Computed properties of V2Au3Zn (P4/mmm)

V2Au3Zn was modelled from V2Pt3Zn (P4/mmm) by replacing Pt by Au.

r2SCAN: meta-GGA DFT (VASP), gave the structure
PBEsol: plane-wave DFT (VASP), relaxed for itself
PET-OMat-S: machine-learned potential, relaxed for itself
SOGGA11: plane-wave DFT (VASP), relaxed for itself

Computing times, on virtual CPUs of a shared Intel Xeon server
Method | k-points | One run
r2SCAN (VASP) | 14×14×4 | not given
r2SCAN (GPAW) | 14×14×4 | 99 s on 8 CPUs
PBEsol (VASP) | 14×14×4 | not given
SOGGA11 (VASP) | 14×14×4 | not given
PET-OMat-S | n/a | under 1 s on 1 CPU
One run is the wall time to compute the 6-atom cell from scratch, at fixed geometry with those k-points, plus any analysis of its bands, orbitals and charges, which differs between methods.

The properties listed below are for a state without spin. A further run found that under PBEsol a magnetic state lies lower, so the missing moment comes from the set-up and isn't that functional's prediction. Bulk V2Au3Zn was computed without spin, since parallel spins gain little or nothing in it. At its relaxed geometry under PBEsol, an antiparallel start keeps its moments and ends about 20 meV per magnetic atom lower, so the moment, gap and stability given are not the ground state's. SOGGA11 is a GGA of the Minnesota family, which keeps the gradient expansion to second order and was otherwise fitted to molecules. The density of states is a broadened average over interpolated bands, and can be 20% or more from the value at the Fermi level itself.

The crystal is tetragonal (P4/mmm). Its primitive cell in fractional coordinates:
a, b, c = 2.834, 2.834, 11.531 Å; α, β, γ = 90°, 90°, 90°
V 0 0 0.1681
V 0 0 0.8319
Zn 0 0 0.5
Au 0.5 0.5 0
Au 0.5 0.5 0.3328
Au 0.5 0.5 0.6672

Formation energy (eV/atom): r2SCAN gives −0.027, PBEsol gives −0.046, PET-OMat-S gives −0.040, SOGGA11 gives −0.124
Volume per atom (Å³): r2SCAN gives 15.44, PBEsol gives 15.09, PET-OMat-S gives 16.00, SOGGA11 gives 15.81
Bulk modulus (GPa): PET-OMat-S gives 125
Density of states at E_F (states/eV per atom): r2SCAN gives 0.86, PBEsol gives 0.95, SOGGA11 gives 0.97

It has no band gap in r2SCAN, and the states at the Fermi level are mainly V d.

At 0 K, PET-OMat-S finds no imaginary vibration in a supercell of 24 atoms.